Relaxed structures: CaPdBr6

In CaPdBr6, one Pd atom in 4 was replaced by Ag, Ir or Pt. All runs used one cell of 32 atoms, in which the atoms and the lattice relaxed.

Ag substituting for Pd in CaPdBr6 (R-3), 1 in 4, spin-polarized, relaxed in PBE (GPAW):
{"group": "R-3", "cell": {"a": 13.433, "c": 18.654}, "sites": [["Ag", "3a", 0, 0, 0], ["Br", "18f", 0.0048, 0.6868, 0.4095], ["Br", "18f", 0.008, 0.1898, 0.4129], ["Br", "18f", 0.0153, 0.1672, 0.0826], ["Br", "18f", 0.0213, 0.85, 0.2566], ["Ca", "3b", 0, 0, 0.5], ["Ca", "9d", 0, 0.5, 0.5], ["Pd", "9e", 0, 0.5, 0]]}

Ir substituting for Pd in CaPdBr6 (R-3), 1 in 4, spin-polarized, relaxed in PBE (GPAW):
{"group": "R-3", "cell": {"a": 13.439, "c": 18.426}, "sites": [["Br", "18f", 0.0027, 0.6849, 0.4088], ["Br", "18f", 0.0073, 0.1879, 0.4123], ["Br", "18f", 0.0136, 0.1585, 0.0777], ["Br", "18f", 0.0234, 0.8503, 0.2531], ["Ca", "3b", 0, 0, 0.5], ["Ca", "9d", 0, 0.5, 0.5], ["Ir", "3a", 0, 0, 0], ["Pd", "9e", 0, 0.5, 0]]}

Pt substituting for Pd in CaPdBr6 (R-3), 1 in 4, relaxed in PBE (GPAW):
{"group": "R-3", "cell": {"a": 13.42, "c": 18.546}, "sites": [["Br", "18f", 0.0059, 0.6873, 0.4112], ["Br", "18f", 0.0065, 0.1881, 0.4118], ["Br", "18f", 0.0161, 0.1606, 0.0778], ["Br", "18f", 0.0208, 0.8484, 0.2555], ["Ca", "3b", 0, 0, 0.5], ["Ca", "9d", 0, 0.5, 0.5], ["Pd", "9e", 0, 0.5, 0], ["Pt", "3a", 0, 0, 0]]}
